HgZn4S4Se (R3m)

This crystal was built from CdZn4S4Se (R3m; itself made from ZnS by substitution) by replacing Cd by Hg.

How was it computed?
VASP relaxed the cell in PBEsol, with PBE PAW potentials (S, Zn, Se, Hg), a 450 eV cutoff, Gaussian smearing of 0.02 eV. A copy was also relaxed with the machine-learned potential MACE-MPA-0.

Computing times, on virtual CPUs of a shared server
Method | k-points | One run
PBEsol (VASP) | 8×8×8 | 2.7 min on 4 CPUs
MACE-MPA-0 | n/a | under 1 s on 1 CPU
One run is the wall time to compute the 10-atom cell from scratch, at fixed geometry with those k-points, plus any analysis of its bands, orbitals and charges, which differs between methods.

Spin-orbit coupling is left out of the properties listed below, though the crystal holds Hg. The formation energy's elemental references include the S8 molecule.

Where are the atoms?
The crystal is trigonal (R3m). Its primitive cell in POSCAR format:
HgZn4S4Se
1.0
1.9448 3.3685 0
3.8896 0 0
-1.9448 1.1228 -16.047
S Zn Se Hg
4 4 1 1
Direct
0.3195 0.3609 0.0414
0.9111 0.1779 0.2668
0.5149 0.9702 0.4553
0.7847 0.4306 0.6459
0.8631 0.2737 0.4106
0.4666 0.0668 0.6003
0.7367 0.5266 0.7899
0.001 0.998 0.9971
0.0516 0.8968 0.8451
0.2675 0.4651 0.1976

Hg has 4 S at 2.51 Å.

What is known of its stability?
At 0 K, MACE-MPA-0 finds no imaginary vibration in a supercell of 40 atoms.

What does the calculation predict?
Property | PBEsol | MACE-MPA-0
Band gap (eV) | 0.87 | n/a
Formation energy (eV/atom) | −0.632 | −0.637
Volume per atom (Å³) | 21.02 | 22.19
Bulk modulus (GPa) | n/a | 61
Harmonic-mean electron mass (m_e) | 0.118 | n/a
Harmonic-mean hole mass (m_e) | 0.39 | n/a

In PBEsol the gap is direct; the valence edge is mainly S p; the conduction edge is mainly S s and Zn s. The force field Stillinger-Weber disagrees on the bulk modulus, giving 82 GPa.